Relaxed structures: BaPd2Sb2

Films of BaPd2Sb2 with (100) faces were cut to different thicknesses. Each has the bulk's composition, and bare surfaces. The in-plane lattice was held at the bulk's, and all atoms relaxed.

BaPd2Sb2 (P4/nmm), relaxed in PBEsol:
{"group": "P4/nmm", "origin": 2, "cell": {"a": 4.712, "c": 10.673}, "sites": [["Ba", "2c", 0.25, 0.25, 0.7555], ["Pd", "2a", 0.25, 0.75, 0], ["Pd", "2c", 0.25, 0.25, 0.3759], ["Sb", "2b", 0.25, 0.75, 0.5], ["Sb", "2c", 0.25, 0.25, 0.1238]]}

The (100) surface of BaPd2Sb2 (P4/nmm), 4.7 Å film, relaxed in r2SCAN:
10
Lattice="4.7712 0 0 0 10.7843 0 0 0 15.3566" pbc="T T F"
Sb 0.002 1.181 6.215
Ba 0.002 8.323 6.374
Sb 2.388 5.042 6.59
Pd 2.388 0.156 6.863
Pd 0.002 3.748 7.056
Pd 2.388 7.036 8.301
Pd 0.002 10.628 8.494
Sb 0.002 5.742 8.767
Ba 2.388 2.462 8.982
Sb 2.388 9.603 9.141

The (100) surface of BaPd2Sb2 (P4/nmm), 4.7 Å film, relaxed in PBEsol:
10
Lattice="4.7122 0 0 0 10.6725 0 0 0 15.3566" pbc="T T F"
Sb 0.002 1.182 6.212
Ba 0.002 8.261 6.403
Sb 2.358 4.979 6.588
Pd 2.358 0.141 6.861
Pd 0.002 3.703 7.066
Pd 2.358 6.969 8.29
Pd 0.002 10.532 8.495
Sb 0.002 5.694 8.768
Ba 2.358 2.411 8.953
Sb 2.358 9.491 9.144

The (100) surface of BaPd2Sb2 (P4/nmm), 7.1 Å film, relaxed in r2SCAN:
15
Lattice="4.7712 0 0 0 10.7843 0 0 0 17.7132" pbc="T T F"
Sb 2.388 5.36 6.312
Ba 0.003 8.109 6.392
Sb 0.003 1.315 6.502
Pd 0.003 4.088 6.671
Pd 2.388 0.14 6.842
Ba 2.388 2.711 8.857
Sb 0.003 5.502 8.857
Pd 2.388 6.593 8.857
Sb 2.388 9.304 8.857
Pd 0.003 10.715 8.857
Pd 2.388 0.14 10.871
Pd 0.003 4.088 11.042
Sb 0.003 1.315 11.211
Ba 0.003 8.109 11.321
Sb 2.388 5.36 11.401

The (100) surface of BaPd2Sb2 (P4/nmm), 7.1 Å film, relaxed in PBEsol:
15
Lattice="4.7122 0 0 0 10.6725 0 0 0 17.7132" pbc="T T F"
Sb 2.359 5.301 6.351
Ba 0.003 8.028 6.444
Sb 0.003 1.319 6.509
Pd 0.003 4.023 6.671
Pd 2.359 0.151 6.862
Ba 2.359 2.675 8.857
Sb 0.003 5.424 8.857
Pd 2.359 6.543 8.857
Sb 2.359 9.2 8.857
Pd 0.003 10.609 8.857
Pd 2.359 0.151 10.851
Pd 0.003 4.023 11.042
Sb 0.003 1.319 11.204
Ba 0.003 8.028 11.269
Sb 2.359 5.301 11.362

The (100) surface of BaPd2Sb2 (P4/nmm), 9.4 Å film, relaxed in r2SCAN:
20
Lattice="4.7712 0 0 0 10.7843 0 0 0 20.0698" pbc="T T F"
Sb 0.003 1.313 6.342
Sb 2.389 5.385 6.361
Ba 0.003 8.201 6.464
Pd 0.003 4.077 6.625
Pd 2.389 0.152 6.868
Pd 0.003 10.739 8.649
Ba 2.389 2.661 8.77
Sb 0.003 5.457 8.827
Pd 2.389 6.695 8.778
Sb 2.389 9.45 9.024
Sb 0.003 1.334 11.046
Sb 2.389 5.328 11.243
Pd 0.003 4.089 11.292
Ba 0.003 8.123 11.3
Pd 2.389 0.045 11.421
Pd 0.003 10.633 13.202
Pd 2.389 6.707 13.445
Ba 2.389 2.584 13.605
Sb 0.003 5.4 13.709
Sb 2.389 9.472 13.728

The (100) surface of BaPd2Sb2 (P4/nmm), 9.4 Å film, relaxed in PBEsol:
20
Lattice="4.7122 0 0 0 10.6725 0 0 0 20.0698" pbc="T T F"
Sb 0.003 1.328 6.366
Sb 2.359 5.321 6.402
Ba 0.003 8.115 6.532
Pd 0.003 4.023 6.654
Pd 2.359 0.157 6.893
Pd 0.003 10.636 8.651
Ba 2.359 2.63 8.789
Pd 2.359 6.651 8.788
Sb 0.003 5.391 8.857
Sb 2.359 9.352 9.048
Sb 0.003 1.32 11.022
Sb 2.359 5.281 11.213
Pd 0.003 4.021 11.281
Ba 0.003 8.043 11.281
Pd 2.359 0.036 11.419
Pd 0.003 10.516 13.177
Pd 2.359 6.65 13.416
Ba 2.359 2.558 13.538
Sb 0.003 5.352 13.668
Sb 2.359 9.345 13.703
